Relaxed structures: Ga3Al2NP4

In Ga3Al2NP4, one P atom in 12 (site 1 of 4) was replaced by C, Ge or Sb. All runs used one cell of 30 atoms, in which the atoms and the lattice relaxed.

Ga3Al2NP4 (Cm), relaxed in r2SCAN:
{"group": "Cm", "cell": {"a": 12.32, "b": 3.738, "c": 9.131, "beta": 120.07}, "sites": [["Al", "2a", 0.4306, 0, 0.6053], ["Al", "2a", 0.4921, 0.5, 0.0033], ["Ga", "2a", 0.1075, 0.5, 0.4373], ["Ga", "2a", 0.1795, 0, 0.7651], ["Ga", "2a", 0.2949, 0.5, 0.1943], ["N", "2a", 0.098, 0.5, 0.6477], ["P", "2a", 0.0061, 0, 0.2697], ["P", "2a", 0.1908, 0, 0.0309], ["P", "2a", 0.309, 0.5, 0.4593], ["P", "2a", 0.3915, 0, 0.837]]}

Ga3Al2NP4 (Cm), relaxed in PBEsol:
{"group": "Cm", "cell": {"a": 12.302, "b": 3.729, "c": 9.116, "beta": 120.13}, "sites": [["Al", "2a", 0.4311, 0, 0.6055], ["Al", "2a", 0.4918, 0.5, 0.0036], ["Ga", "2a", 0.1079, 0.5, 0.438], ["Ga", "2a", 0.179, 0, 0.7643], ["Ga", "2a", 0.2945, 0.5, 0.194], ["N", "2a", 0.0991, 0.5, 0.6486], ["P", "2a", 0.0062, 0, 0.2706], ["P", "2a", 0.1905, 0, 0.0302], ["P", "2a", 0.3087, 0.5, 0.4591], ["P", "2a", 0.391, 0, 0.8361]]}

C substituting for P (site 1 of 4) in Ga3Al2NP4 (Cm), 1 in 12, relaxed in r2SCAN:
30
Lattice="-6.0915 -5.4929 0.015 -6.0915 5.4929 0.015 4.4491 0 -7.8817" pbc="T T T"
Al -1.721 -1.831 -7.841
P 0.592 -1.831 -7.676
P -5.608 -0.008 -7.625
P 0.483 1.839 -7.64
Ga -5.011 -1.831 -6.321
Ga 1.063 -0.003 -6.327
Ga -5.029 1.834 -6.312
P -2.763 1.853 -5.838
P -2.763 5.471 -5.838
P -2.762 -1.831 -5.743
Ga -2.253 -3.704 -4.432
Ga -2.253 0.042 -4.432
Ga -2.381 3.662 -4.403
P -6.067 -1.831 -4.24
P 0.08 -0.006 -4.224
P -6.012 1.837 -4.209
Al -5.135 -3.637 -3.045
Al -5.135 -0.025 -3.045
N -3.27 -3.678 -2.751
N -3.27 0.017 -2.751
Al -5.361 3.662 -2.817
N -3.418 3.662 -2.72
Ga -2.532 -1.831 -1.778
Ga -8.947 -0.014 -1.819
Ga -2.855 1.845 -1.834
C -6.667 3.662 -1.282
P -6.683 -3.701 -1.249
P -6.683 0.039 -1.249
Al -6.271 2.091 -0.155
Al -6.271 5.233 -0.155

C substituting for P (site 1 of 4) in Ga3Al2NP4 (Cm), 1 in 12, relaxed in PBEsol:
30
Lattice="-6.0816 -5.4737 0.0173 -6.0816 5.4737 0.0173 4.4449 0 -7.8723" pbc="T T T"
Al -1.718 -1.825 -7.82
P 0.598 -1.825 -7.677
P -5.6 -0.006 -7.618
P 0.482 1.83 -7.635
Ga -5.005 -1.825 -6.313
Ga 1.063 -0.004 -6.321
Ga -5.019 1.829 -6.304
P -8.834 -0.019 -5.81
P -2.752 1.844 -5.827
P -2.758 -1.825 -5.724
Ga -2.243 -3.692 -4.419
Ga -2.243 0.043 -4.419
Ga -2.383 3.649 -4.393
P -6.066 -1.825 -4.236
P 0.086 -0.006 -4.218
P -5.996 1.83 -4.2
Al -5.118 -3.618 -3.035
Al -5.118 -0.031 -3.035
Al -5.348 3.649 -2.802
N -3.252 -3.656 -2.738
N -3.252 0.007 -2.738
N -3.407 3.649 -2.709
Ga -2.532 -1.825 -1.791
Ga -8.933 -0.014 -1.816
Ga -2.851 1.838 -1.833
C -6.667 3.649 -1.286
P -6.672 -3.687 -1.247
P -6.672 0.037 -1.247
Al -6.269 2.087 -0.154
Al -6.269 5.211 -0.154

Ge substituting for P (site 1 of 4) in Ga3Al2NP4 (Cm), 1 in 12, relaxed in r2SCAN:
30
Lattice="-6.2058 -5.5654 0.0245 -6.2058 5.5654 0.0245 4.5448 0 -7.9962" pbc="T T T"
Al -1.739 -5.543 -7.872
Al -1.778 -1.855 -7.917
Al -1.739 1.833 -7.872
P 0.54 -1.855 -7.739
P -5.622 0.001 -7.709
P 0.584 1.854 -7.734
Ga -5.089 -1.855 -6.393
Ga 1.127 -0.007 -6.435
Ga -5.079 1.863 -6.41
P -2.83 -1.855 -5.807
P -9.023 0.003 -5.772
P -2.817 1.852 -5.796
Ga -2.331 -3.706 -4.458
Ga -2.331 -0.005 -4.458
Ga -2.274 3.71 -4.481
P -6.106 -1.855 -4.285
P 0.066 -0.006 -4.347
P -6.14 1.861 -4.323
Al -5.21 3.71 -3.181
Al -5.288 -3.738 -3.128
Al -5.288 0.028 -3.128
N -3.426 -3.764 -2.808
N -3.426 0.054 -2.808
N -3.347 3.71 -2.821
Ga -2.926 -1.855 -1.869
Ga -2.92 1.855 -1.871
Ga -9.126 0 -1.847
P -6.821 -3.721 -1.278
P -6.821 0.01 -1.278
Ge -6.804 3.71 -1.35

Ge substituting for P (site 1 of 4) in Ga3Al2NP4 (Cm), 1 in 12, relaxed in PBEsol:
30
Lattice="-6.1987 -5.5454 0.0268 -6.1987 5.5454 0.0268 4.5426 0 -7.9837" pbc="T T T"
Al -1.775 -1.848 -7.9
Al 4.459 0.018 -7.88
Al -1.74 1.831 -7.853
P 0.545 -1.848 -7.734
P -5.613 0.001 -7.701
P 0.586 1.848 -7.727
Ga -5.084 -1.848 -6.382
Ga 1.125 -0.007 -6.427
Ga -5.074 1.855 -6.4
P -2.828 -1.848 -5.792
P -2.816 1.846 -5.776
P -9.014 0.003 -5.749
Ga -2.264 3.697 -4.466
Ga -2.327 -3.69 -4.441
Ga -2.327 -0.007 -4.441
P -6.097 -1.848 -4.276
P 0.062 -0.008 -4.343
P -6.137 1.857 -4.316
Al -5.19 3.697 -3.179
Al -5.277 -3.728 -3.117
Al -5.277 0.031 -3.117
N -3.414 -3.748 -2.793
N -3.414 0.052 -2.793
N -3.328 3.697 -2.807
Ga -2.929 -1.848 -1.875
Ga -2.915 1.85 -1.87
Ga -9.114 -0.002 -1.843
Ge -6.797 3.697 -1.361
P -6.814 -3.71 -1.278
P -6.814 0.013 -1.278

Sb substituting for P (site 1 of 4) in Ga3Al2NP4 (Cm), 1 in 12, relaxed in r2SCAN:
30
Lattice="-6.2156 -5.6572 0.0414 -6.2156 5.6572 0.0414 4.5737 0 -7.9917" pbc="T T T"
Al -1.78 -1.886 -7.917
Al -1.705 -5.487 -7.811
Al -1.705 1.716 -7.811
P 0.547 -1.886 -7.699
P -5.592 0.013 -7.673
P 0.624 1.873 -7.714
Ga -5.087 -1.886 -6.383
Ga 1.166 0 -6.437
Ga -5.05 1.886 -6.396
P -2.821 -1.886 -5.792
P -9.007 0.016 -5.703
P -2.792 1.87 -5.744
Ga -2.239 3.771 -4.472
Ga -2.331 -3.752 -4.442
Ga -2.331 -0.019 -4.442
P 0.09 -0.005 -4.351
P -6.087 -1.886 -4.264
P -6.125 1.89 -4.309
Al -5.172 3.771 -3.254
Al -5.302 -3.802 -3.124
Al -5.302 0.03 -3.124
N -3.437 -3.797 -2.792
N -3.437 0.026 -2.792
N -3.331 3.771 -2.823
Ga -3.067 -1.886 -1.872
Ga -2.918 1.883 -1.859
Ga -9.134 0.003 -1.818
P -6.826 -3.739 -1.26
P -6.826 -0.033 -1.26
Sb -6.808 3.771 -1.235

Sb substituting for P (site 1 of 4) in Ga3Al2NP4 (Cm), 1 in 12, relaxed in PBEsol:
30
Lattice="-6.2043 -5.6419 0.0446 -6.2043 5.6419 0.0446 4.5696 0 -7.9746" pbc="T T T"
Al -1.778 -1.881 -7.895
Al -1.702 -5.467 -7.785
Al -1.702 1.705 -7.785
P 0.55 -1.881 -7.686
P -5.576 0.012 -7.658
P 0.628 1.869 -7.703
Ga -5.079 -1.881 -6.368
Ga 1.166 0 -6.427
Ga -5.039 1.881 -6.382
P -2.817 -1.881 -5.771
P -8.991 0.014 -5.674
P -2.787 1.867 -5.718
Ga -2.225 3.761 -4.453
Ga -2.325 -3.74 -4.423
Ga -2.325 -0.021 -4.423
P 0.086 -0.006 -4.344
P -6.118 1.886 -4.3
P -6.07 -1.881 -4.249
Al -5.153 3.761 -3.25
Al -5.286 -3.795 -3.112
Al -5.286 0.034 -3.112
N -3.421 -3.789 -2.774
N -3.421 0.028 -2.774
N -3.313 3.761 -2.807
Ga -3.063 -1.881 -1.871
Ga -2.915 1.88 -1.862
Ga -9.119 0.001 -1.817
P -6.817 -3.729 -1.262
P -6.817 -0.033 -1.262
Sb -6.792 3.761 -1.234
